Relaxed structures: ReSeTe

One point defect at a time was put into a sheet of ReSeTe: Se vacancy (site 1 of 2); Te-on-Se antisite (site 2 of 2). The perfect cell has 36 atoms. Its lattice was held, and the atoms relaxed.

A sheet of ReSeTe, relaxed in HSE06:
36
Lattice="10.2524 6.1434 0 -10.1363 6.1413 0 0 0 16.8214" pbc="T T F"
Se -0.897 3.399 6.539
Se -4.237 9.541 6.539
Se 2.56 9.542 6.539
Se -4.163 3.703 6.786
Se 2.634 3.704 6.786
Se -0.707 9.846 6.786
Te -5.961 6.517 6.891
Te 0.836 6.518 6.891
Te 7.632 6.518 6.891
Te 0.927 0.582 7.052
Te -2.414 6.724 7.052
Te 4.383 6.724 7.052
Re -6.154 4.127 8.326
Re 0.642 4.128 8.326
Re -2.698 10.27 8.326
Re -1.068 1.852 8.443
Re -2.272 4.29 8.379
Re 4.524 4.29 8.379
Re -4.408 7.994 8.443
Re 2.388 7.995 8.443
Re 1.184 10.432 8.379
Re 2.814 2.015 8.496
Re -0.526 8.157 8.496
Re 6.27 8.157 8.496
Te -4.267 5.56 9.769
Te 2.53 5.561 9.769
Te -0.81 11.703 9.769
Te -7.516 5.766 9.931
Te -0.72 5.767 9.931
Te 6.077 5.768 9.931
Se 0.823 2.439 10.035
Se -2.517 8.581 10.035
Se 4.279 8.581 10.035
Se -2.443 2.743 10.282
Se 4.353 2.744 10.282
Se 1.013 8.886 10.282

A sheet of ReSeTe, relaxed in PBEsol:
36
Lattice="10.2268 6.1411 0 -10.1019 6.1239 0 0 0 16.8214" pbc="T T F"
Se -0.89 3.387 6.527
Se -4.215 9.517 6.527
Se 2.561 9.523 6.527
Se -4.147 3.706 6.772
Se 2.629 3.712 6.772
Se -0.697 9.842 6.772
Te -5.941 6.495 6.885
Te 0.835 6.501 6.885
Te 7.611 6.507 6.885
Te 0.923 0.581 7.047
Te -2.402 6.711 7.047
Te 4.374 6.716 7.047
Re -6.129 4.111 8.326
Re 0.647 4.117 8.326
Re -2.679 10.247 8.326
Re -1.064 1.847 8.445
Re -2.261 4.283 8.377
Re 4.515 4.288 8.377
Re -4.39 7.977 8.445
Re 2.386 7.982 8.445
Re 1.189 10.418 8.377
Re 2.804 2.018 8.495
Re -0.522 8.148 8.495
Re 6.254 8.154 8.495
Te -4.249 5.549 9.774
Te 2.527 5.554 9.774
Te -0.799 11.684 9.774
Te -7.486 5.758 9.937
Te -0.71 5.764 9.937
Te 6.066 5.77 9.937
Se 0.822 2.423 10.049
Se -2.504 8.553 10.049
Se 4.272 8.559 10.049
Se -2.436 2.743 10.294
Se 4.34 2.748 10.294
Se 1.015 8.878 10.294

A neutral Se vacancy (site 1 of 2) in a sheet of ReSeTe, 36-atom cell, relaxed in HSE06:
35
Lattice="10.2524 6.1434 0 -10.1363 6.1413 0 0 0 16.8214" pbc="T T F"
Se 2.564 9.55 6.51
Se -4.235 9.56 6.515
Se -4.081 3.659 6.796
Se 2.588 3.681 6.769
Se -0.708 9.861 6.756
Te -5.976 6.519 6.878
Te 0.807 6.454 6.871
Te 7.694 6.623 6.951
Te -2.4 6.662 7.042
Te 4.406 6.727 7.05
Te 0.859 0.693 7.105
Re -6.14 4.125 8.298
Re 0.607 4.065 8.308
Re -2.692 10.284 8.302
Re -2.231 4.209 8.409
Re 4.521 4.295 8.362
Re -4.401 7.994 8.409
Re 2.382 7.984 8.399
Re -0.527 8.147 8.45
Re 1.181 10.44 8.352
Re 2.82 2.019 8.508
Re -1.078 1.941 8.623
Re 6.26 8.162 8.564
Te 2.512 5.551 9.739
Te -4.265 5.582 9.762
Te -0.806 11.66 9.819
Te -7.503 5.749 9.908
Te -0.711 5.764 9.903
Te 6.072 5.751 9.935
Se -2.508 8.581 9.99
Se 4.228 8.584 10.027
Se 0.887 2.449 10.097
Se 1.006 8.876 10.233
Se 4.387 2.737 10.264
Se -2.536 2.78 10.392

A neutral Se vacancy (site 1 of 2) in a sheet of ReSeTe, 36-atom cell, relaxed in PBEsol:
35
Lattice="10.2268 6.1411 0 -10.1019 6.1239 0 0 0 16.8214" pbc="T T F"
Se -4.215 9.535 6.502
Se 2.565 9.531 6.496
Se -0.698 9.856 6.741
Se -4.063 3.664 6.782
Se 2.577 3.689 6.757
Te 0.806 6.431 6.867
Te -5.958 6.501 6.874
Te 7.673 6.605 6.945
Te -2.388 6.648 7.041
Te 4.397 6.718 7.044
Te 0.854 0.691 7.104
Re -6.117 4.111 8.296
Re 0.614 4.054 8.306
Re -2.674 10.26 8.3
Re 1.186 10.425 8.348
Re -2.223 4.204 8.403
Re 4.512 4.294 8.36
Re -4.383 7.977 8.412
Re 2.382 7.972 8.4
Re -0.521 8.137 8.449
Re 2.809 2.025 8.511
Re -1.072 1.925 8.618
Re 6.245 8.158 8.562
Te 2.512 5.546 9.742
Te -4.247 5.572 9.769
Te -0.795 11.639 9.825
Te -7.472 5.74 9.915
Te -0.703 5.759 9.908
Te 6.063 5.754 9.94
Se -2.492 8.556 10.004
Se 4.222 8.567 10.04
Se 0.882 2.437 10.112
Se 1.008 8.868 10.245
Se 4.376 2.742 10.277
Se -2.525 2.78 10.398

A neutral Se vacancy (site 1 of 2) in a sheet of ReSeTe, 36-atom cell, relaxed in r2SCAN:
35
Lattice="10.3262 6.1848 0 -10.2143 6.1911 0 0 0 16.8214" pbc="T T F"
Se -4.266 9.641 6.51
Se 2.584 9.629 6.503
Se -4.109 3.693 6.789
Se 2.591 3.705 6.766
Se -0.722 9.928 6.754
Te 0.807 6.506 6.859
Te -6.019 6.58 6.865
Te 7.749 6.675 6.927
Te -2.422 6.708 7.033
Te 4.431 6.768 7.032
Te 0.865 0.687 7.087
Re 0.601 4.103 8.312
Re -6.187 4.167 8.299
Re -2.718 10.367 8.307
Re -2.25 4.242 8.414
Re 4.55 4.323 8.364
Re 2.401 8.046 8.397
Re -4.437 8.06 8.411
Re 1.185 10.511 8.355
Re 2.839 2.027 8.504
Re -0.532 8.2 8.45
Re -1.082 1.958 8.602
Re 6.305 8.214 8.553
Te -4.301 5.634 9.785
Te 2.535 5.6 9.757
Te -0.813 11.753 9.834
Te -7.561 5.786 9.923
Te -0.72 5.798 9.926
Te 6.113 5.787 9.946
Se -2.526 8.652 9.997
Se 4.265 8.652 10.029
Se 0.888 2.471 10.099
Se 1.008 8.93 10.241
Se 4.408 2.749 10.271
Se -2.55 2.782 10.39

A neutral Te-on-Se antisite (site 2 of 2) in a sheet of ReSeTe, 36-atom cell, relaxed in HSE06:
36
Lattice="10.2524 6.1434 0 -10.1363 6.1413 0 0 0 16.8214" pbc="T T F"
Se -0.933 3.394 6.54
Se -4.195 9.531 6.54
Te 2.63 3.711 6.557
Se 2.559 9.547 6.555
Se -4.169 3.702 6.803
Se -0.701 9.848 6.804
Te -5.948 6.497 6.894
Te 0.814 6.54 6.893
Te 7.63 6.517 6.906
Te 0.917 0.567 7.06
Te -2.41 6.721 7.066
Te 4.393 6.742 7.059
Re -6.155 4.123 8.345
Re 0.612 4.137 8.312
Re -2.686 10.271 8.342
Re -2.281 4.291 8.392
Re 4.548 4.294 8.362
Re -4.402 7.99 8.444
Re 1.185 10.431 8.398
Re -1.072 1.852 8.45
Re 2.82 1.998 8.474
Re 2.388 7.993 8.45
Re -0.531 8.164 8.518
Re 6.272 8.158 8.513
Te 2.529 5.544 9.738
Te -4.27 5.562 9.784
Te -0.806 11.707 9.787
Te -7.514 5.776 9.936
Te -0.721 5.77 9.942
Te 6.075 5.767 9.942
Se 0.832 2.45 10.017
Se -2.525 8.58 10.051
Se 4.276 8.573 10.052
Se -2.437 2.744 10.297
Se 4.346 2.751 10.264
Se 1.019 8.881 10.299

A neutral Te-on-Se antisite (site 2 of 2) in a sheet of ReSeTe, 36-atom cell, relaxed in PBEsol:
36
Lattice="10.2268 6.1411 0 -10.1019 6.1239 0 0 0 16.8214" pbc="T T F"
Se -0.926 3.382 6.528
Te 2.625 3.716 6.54
Se -4.174 9.507 6.528
Se 2.56 9.528 6.543
Se -4.154 3.705 6.789
Se -0.691 9.843 6.79
Te -5.93 6.477 6.887
Te 0.814 6.524 6.886
Te 7.609 6.505 6.899
Te 0.915 0.567 7.055
Te -2.398 6.708 7.06
Te 4.384 6.734 7.054
Re -6.13 4.107 8.345
Re 0.616 4.125 8.312
Re -2.668 10.249 8.342
Re -2.269 4.284 8.391
Re 4.538 4.292 8.36
Re -4.385 7.973 8.446
Re 1.191 10.417 8.396
Re -1.068 1.847 8.452
Re 2.81 2.004 8.476
Re 2.386 7.98 8.452
Re -0.526 8.155 8.518
Re 6.256 8.155 8.513
Te 2.526 5.537 9.742
Te -4.252 5.55 9.789
Te -0.795 11.689 9.792
Te -7.485 5.768 9.943
Te -0.711 5.767 9.948
Te 6.064 5.769 9.949
Se 0.831 2.435 10.032
Se -2.512 8.552 10.065
Se 4.27 8.551 10.065
Se -2.429 2.743 10.309
Se 4.334 2.756 10.277
Se 1.021 8.873 10.311

A neutral Te-on-Se antisite (site 2 of 2) in a sheet of ReSeTe, 36-atom cell, relaxed in r2SCAN:
36
Lattice="10.3262 6.1848 0 -10.2143 6.1911 0 0 0 16.8214" pbc="T T F"
Se -0.938 3.431 6.534
Te 2.643 3.736 6.548
Se -4.223 9.615 6.534
Se 2.579 9.627 6.55
Se -4.207 3.727 6.799
Se -0.715 9.917 6.799
Te -5.992 6.556 6.878
Te 0.818 6.598 6.878
Te 7.686 6.57 6.891
Te 0.921 0.564 7.045
Te 4.422 6.785 7.045
Te -2.434 6.765 7.051
Re -6.203 4.163 8.35
Re 0.614 4.174 8.315
Re -2.711 10.356 8.346
Re -1.078 1.87 8.448
Re -2.301 4.32 8.396
Re 4.578 4.32 8.363
Re -4.436 8.055 8.441
Re 2.405 8.055 8.448
Re 1.188 10.504 8.401
Re 2.841 2.005 8.469
Re -0.538 8.218 8.514
Re 6.317 8.209 8.509
Te -4.301 5.611 9.8
Te 2.548 5.59 9.751
Te -0.814 11.801 9.802
Se 0.842 2.472 10.021
Te -7.575 5.813 9.952
Te -0.731 5.805 9.957
Te 6.117 5.798 9.958
Se -2.543 8.649 10.056
Se 4.309 8.639 10.057
Se -2.461 2.754 10.304
Se 4.372 2.758 10.269
Se 1.017 8.936 10.306
